Relaxed structures: TaNb2MoCo8

In TaNb2MoCo8, one Nb atom in 4 was replaced by V, Zr or Hf. All runs used one cell of 24 atoms, in which the atoms and the lattice relaxed.

TaNb2MoCo8 (P-4m2), relaxed in PBEsol:
{"group": "P-4m2", "cell": {"a": 4.679, "c": 6.615}, "sites": [["Co", "4j", 0, 0.2513, 0.3745], ["Co", "4k", 0.2508, 0.5, 0.1249], ["Mo", "1c", 0.5, 0.5, 0.5], ["Nb", "2g", 0, 0.5, 0.7384], ["Ta", "1a", 0, 0, 0]]}

TaNb2MoCo8 (P-4m2), relaxed in r2SCAN:
{"group": "P-4m2", "cell": {"a": 4.698, "c": 6.641}, "sites": [["Co", "4j", 0, 0.2512, 0.374], ["Co", "4k", 0.2505, 0.5, 0.1246], ["Mo", "1c", 0.5, 0.5, 0.5], ["Nb", "2g", 0, 0.5, 0.7374], ["Ta", "1a", 0, 0, 0]]}

V substituting for Nb in TaNb2MoCo8 (P-4m2), 1 in 4, spin-polarized, relaxed in PBEsol:
{"group": "Fmm2", "cell": {"a": 9.312, "b": 9.331, "c": 13.189}, "sites": [["Co", "8c", 0, 0.1247, 0.1876], ["Co", "8c", 0, 0.1252, 0.6882], ["Co", "8d", 0.1234, 0, 0.0619], ["Co", "8d", 0.1239, 0, 0.5628], ["Co", "16e", 0.1237, 0.2493, 0.8127], ["Co", "16e", 0.2481, 0.1247, 0.9371], ["Mo", "8c", 0, 0.2432, 0.9939], ["Nb", "4a", 0, 0, 0.3806], ["Nb", "8b", 0.25, 0.25, 0.1194], ["Ta", "8d", 0.2426, 0, 0.7534], ["V", "4a", 0, 0, 0.8857]]}

V substituting for Nb in TaNb2MoCo8 (P-4m2), 1 in 4, spin-polarized, relaxed in r2SCAN (doubtful):
{"group": "Fmm2", "cell": {"a": 9.486, "b": 9.501, "c": 13.468}, "sites": [["Co", "8c", 0, 0.1243, 0.1876], ["Co", "8c", 0, 0.1249, 0.6877], ["Co", "8d", 0.1248, 0, 0.0618], ["Co", "8d", 0.1249, 0, 0.562], ["Co", "16e", 0.1245, 0.2493, 0.8129], ["Co", "16e", 0.2483, 0.1244, 0.9371], ["Mo", "8c", 0, 0.2458, 0.9981], ["Nb", "4a", 0, 0, 0.3803], ["Nb", "8b", 0.25, 0.25, 0.1199], ["Ta", "8d", 0.2444, 0, 0.7527], ["V", "4a", 0, 0, 0.88]]}

Zr substituting for Nb in TaNb2MoCo8 (P-4m2), 1 in 4, relaxed in PBEsol:
{"group": "Fmm2", "cell": {"a": 9.384, "b": 9.391, "c": 13.277}, "sites": [["Co", "8c", 0, 0.1248, 0.9372], ["Co", "8c", 0, 0.1258, 0.4361], ["Co", "8d", 0.1261, 0, 0.313], ["Co", "8d", 0.1264, 0, 0.8131], ["Co", "16e", 0.1264, 0.2475, 0.0622], ["Co", "16e", 0.2478, 0.1257, 0.1883], ["Mo", "8d", 0.2441, 0, 0.9962], ["Nb", "4a", 0, 0, 0.1203], ["Nb", "8b", 0.25, 0.25, 0.3811], ["Ta", "8c", 0, 0.2461, 0.2522], ["Zr", "4a", 0, 0, 0.6201]]}

Zr substituting for Nb in TaNb2MoCo8 (P-4m2), 1 in 4, relaxed in r2SCAN:
{"group": "Fmm2", "cell": {"a": 9.425, "b": 9.429, "c": 13.332}, "sites": [["Co", "8c", 0, 0.1249, 0.937], ["Co", "8c", 0, 0.1258, 0.4358], ["Co", "8d", 0.126, 0, 0.3128], ["Co", "8d", 0.1264, 0, 0.8131], ["Co", "16e", 0.1265, 0.2475, 0.0625], ["Co", "16e", 0.2478, 0.1259, 0.1884], ["Mo", "8d", 0.2439, 0, 0.9956], ["Nb", "4a", 0, 0, 0.12], ["Nb", "8b", 0.25, 0.25, 0.3817], ["Ta", "8c", 0, 0.2461, 0.2523], ["Zr", "4a", 0, 0, 0.6197]]}

Hf substituting for Nb in TaNb2MoCo8 (P-4m2), 1 in 4, spin-polarized, relaxed in PBEsol:
{"group": "Fmm2", "cell": {"a": 9.379, "b": 9.386, "c": 13.269}, "sites": [["Co", "8c", 0, 0.1248, 0.9371], ["Co", "8c", 0, 0.1254, 0.4365], ["Co", "8d", 0.126, 0, 0.8126], ["Co", "8d", 0.1261, 0, 0.313], ["Co", "16e", 0.1261, 0.2484, 0.0624], ["Co", "16e", 0.2484, 0.1253, 0.1881], ["Hf", "4a", 0, 0, 0.6206], ["Mo", "8d", 0.2449, 0, 0.9968], ["Nb", "4a", 0, 0, 0.1198], ["Nb", "8b", 0.25, 0.25, 0.3811], ["Ta", "8c", 0, 0.2459, 0.2519]]}

Hf substituting for Nb in TaNb2MoCo8 (P-4m2), 1 in 4, spin-polarized, relaxed in r2SCAN (doubtful):
{"group": "Fmm2", "cell": {"a": 9.546, "b": 9.553, "c": 13.554}, "sites": [["Co", "8c", 0, 0.125, 0.9366], ["Co", "8c", 0, 0.1254, 0.4376], ["Co", "8d", 0.1246, 0, 0.8118], ["Co", "8d", 0.1248, 0, 0.313], ["Co", "16e", 0.1248, 0.2491, 0.0627], ["Co", "16e", 0.2499, 0.1255, 0.6877], ["Hf", "4a", 0, 0, 0.6198], ["Mo", "8d", 0.2449, 0, 0.9974], ["Nb", "4a", 0, 0, 0.1196], ["Nb", "8b", 0.25, 0.25, 0.3807], ["Ta", "8c", 0, 0.2443, 0.2523]]}
